Cs4MgCdSn2 (Cm)

This crystal was built from Cs4MgCdPb2 (C2/m) by replacing Pb by Sn, then rearranging the Mg and Cd atoms into a pattern of space group Cm.

How was it computed?
r2SCAN: meta-GGA DFT (VASP), gave the structure
HSE06: hybrid DFT (VASP), at the r2SCAN geometry
PBEsol: plane-wave DFT (VASP), relaxed for itself

Computing times, on virtual CPUs of a shared Intel Xeon server
Method | k-points | One run
r2SCAN (VASP) | 2×2×2 | not given
r2SCAN (GPAW) | 2×2×2 | 48 min on 8 CPUs
PBEsol (VASP) | 2×2×2 | not given
TM (VASP) | 2×2×2 | not given
HSE06 (VASP) | 1×1×1 | not given
r2SCANh (VASP) | 1×1×1 | not given
One run is the wall time to compute the 24-atom cell from scratch, at fixed geometry with those k-points, plus any analysis of its bands, orbitals and charges, which differs between methods.

Where are the atoms?
The crystal is monoclinic (Cm). Its primitive cell in extended XYZ format, in Å:
24
Lattice="4.4682 -6.0586 6.9461 4.4682 6.0586 6.9461 -9.0241 0 6.9208" pbc="T T T"
Mg -0.008 0 0.035
Mg -0.015 0 3.479
Mg -0.04 0 10.365
Cd -0.023 0 6.939
Cd -0.048 0 13.801
Cd -0.071 0 17.412
Cs -3.305 -2.039 8.636
Cs -3.203 -2.004 15.607
Cs 1.194 4.004 8.672
Cs 3.225 2.033 5.244
Cs 3.175 2.038 12.158
Cs -1.336 -4.027 12.12
Cs 3.225 -2.033 5.244
Cs 3.175 -2.038 12.158
Cs -1.336 4.027 12.12
Cs -3.305 2.039 8.636
Cs -3.203 2.004 15.607
Cs 1.194 -4.004 8.672
Sn -6.865 0 8.679
Sn 2.157 0 8.672
Sn 2.054 0 15.619
Sn -2.221 0 12.081
Sn 6.762 0 12.19
Sn -2.194 0 5.201

What is known of its stability?
At 0 K, the machine-learned potential PET-OMAD-S finds no imaginary vibration at the zone centre.

What does the calculation predict?
Band gap (eV): r2SCAN gives 0.47, HSE06 gives 0.72, PBEsol gives 0.23
Formation energy (eV/atom): r2SCAN gives −0.278, PBEsol gives −0.205
Volume per atom (Å³): r2SCAN gives 47.26, PBEsol gives 44.71
Harmonic-mean electron mass (m_e): r2SCAN gives 0.489

In r2SCAN the gap is direct in this ordered cell; the valence edge is mainly Sn p.